Relaxed structures: Au5Al

Films of Au5Al with (10-10) faces were cut to different thicknesses. Each has the bulk's composition, and bare surfaces. Indices refer to the conventional cell of the ordered crystal (P-62m). On the hexagonal axes of the simpler crystal in which Al and Au aren't told apart, (10-10) is of the type {11-20}. The in-plane lattice was held at the bulk's, and all atoms relaxed.

The (10-10) surface of Au5Al (P-62m), 4.3 Å film, relaxed in PBEsol:
6
Lattice="4.9697 0 0 0 4.6635 0 0 0 15.8692" pbc="T T F"
Au 3.368 2.332 6.543
Au 4.844 0 6.551
Al 2.503 0 7.935
Au 0.952 2.332 7.935
Au 4.844 0 9.318
Au 3.368 2.332 9.326

The (10-10) surface of Au5Al (P-62m), 8.6 Å film, relaxed in PBEsol:
12
Lattice="4.9697 0 0 0 4.6635 0 0 0 20.1729" pbc="T T F"
Au 3.311 2.332 6.585
Au 4.733 0 6.709
Al 2.332 0 7.714
Au 0.891 2.332 7.808
Au 3.391 2.332 9.365
Au 0.251 0 9.497
Au 2.736 0 10.676
Au 0.906 2.332 10.808
Au 3.376 2.332 12.365
Al 4.817 0 12.459
Au 2.248 0 13.464
Au 0.826 2.332 13.588

The (10-10) surface of Au5Al (P-62m), 12.9 Å film, relaxed in PBEsol:
18
Lattice="4.9697 0 0 0 4.6635 0 0 0 24.4767" pbc="T T F"
Au 3.337 2.332 6.588
Au 4.778 0 6.665
Al 2.395 0 7.837
Au 0.9 2.332 7.784
Au 3.292 2.332 9.366
Au 0.063 0 9.463
Au 2.548 0 10.792
Au 0.839 2.332 10.833
Al 0.064 0 12.238
Au 3.387 2.332 12.238
Au 0.839 2.332 13.643
Au 2.548 0 13.685
Au 0.063 0 15.014
Au 3.292 2.332 15.11
Al 2.395 0 16.64
Au 0.9 2.332 16.693
Au 4.778 0 17.811
Au 3.337 2.332 17.889

The (10-10) surface of Au5Al (P-62m), 17.2 Å film, relaxed in PBEsol:
24
Lattice="4.9697 0 0 0 4.6635 0 0 0 28.7804" pbc="T T F"
Au 3.306 2.332 6.588
Au 4.754 0 6.661
Al 2.364 0 7.795
Au 0.877 2.332 7.806
Au 3.299 2.332 9.361
Au 0.079 0 9.455
Au 2.563 0 10.774
Au 0.826 2.332 10.834
Au 3.372 2.332 12.249
Al 0.057 0 12.263
Au 0.826 2.332 13.624
Au 2.526 0 13.656
Au 0.041 0 15.124
Au 3.311 2.332 15.157
Al 2.542 0 16.517
Au 0.887 2.332 16.532
Au 3.311 2.332 17.946
Au 0.078 0 18.006
Au 2.564 0 19.325
Au 0.814 2.332 19.42
Al 4.849 0 20.985
Au 3.362 2.332 20.975
Au 2.269 0 22.119
Au 0.821 2.332 22.192
